Orthorhombic Mg3Cd4ZnO8 from first principles

The starting structure is that of Mg3ZnO4 (P4/mmm), with half of the Zn replaced by Cd and half of the Mg replaced by Cd in one ordered arrangement.

r2SCAN: meta-GGA DFT (our DFT code), gave the structure
PBEsol: plane-wave DFT (our DFT code), relaxed for itself
MACE-MPA-0: machine-learned potential, relaxed for itself

Computing times, on virtual CPUs of a shared AMD EPYC server
Method | k-points | One run
r2SCAN (our DFT code) | 8×4×3 | 2.3 min on 1 CPU
r2SCAN (VASP) | 8×4×3 | not given
PBEsol (our DFT code) | 8×4×3 | 78 s on 1 CPU
MS2 (VASP) | 8×4×3 | not given
HSE06 (VASP) | 4×2×2 | not given
MACE-MPA-0 | n/a | under 1 s on 1 CPU
One run is the wall time to compute the 16-atom cell from scratch, at fixed geometry with those k-points, plus any analysis of its bands, orbitals and charges, which differs between methods. Semilocal runs correct the energies, forces and stresses of HSE06 (VASP) for a coarse k-mesh, and a single run's time leaves them out.

The crystal is orthorhombic (Pmm2). Its primitive cell in fractional coordinates:
a, b, c = 3.172, 6.373, 8.969 Å; α, β, γ = 90°, 90°, 90°
O 0 0 0.7316
O 0.5 0.2665 0.0166
O 0 0 0.2569
O 0.5 0.2306 0.4827
O 0 0.5 0.7656
O 0.5 0.7335 0.0166
O 0 0.5 0.2439
O 0.5 0.7694 0.4827
Mg 0.5 0.2499 0.2499
Mg 0 0 0.4879
Mg 0.5 0.7501 0.2499
Zn 0 0.5 0.0131
Cd 0.5 0.2501 0.7508
Cd 0 0 0.0047
Cd 0 0.5 0.4961
Cd 0.5 0.7499 0.7508

Mg has 6 O at 2.07 to 2.25 Å; Zn has 6 O at 2.07 to 2.22 Å; Cd has 6 O at 2.25 to 2.45 Å.

Property | r2SCAN | PBEsol | MACE-MPA-0
Formation energy (eV/atom) | −1.861 | −1.682 | −1.756
Bulk modulus (GPa) | n/a | 151 | 135
Shear modulus (GPa) | n/a | 64 | 57

At 0 K, PBEsol finds no imaginary vibration at the zone centre.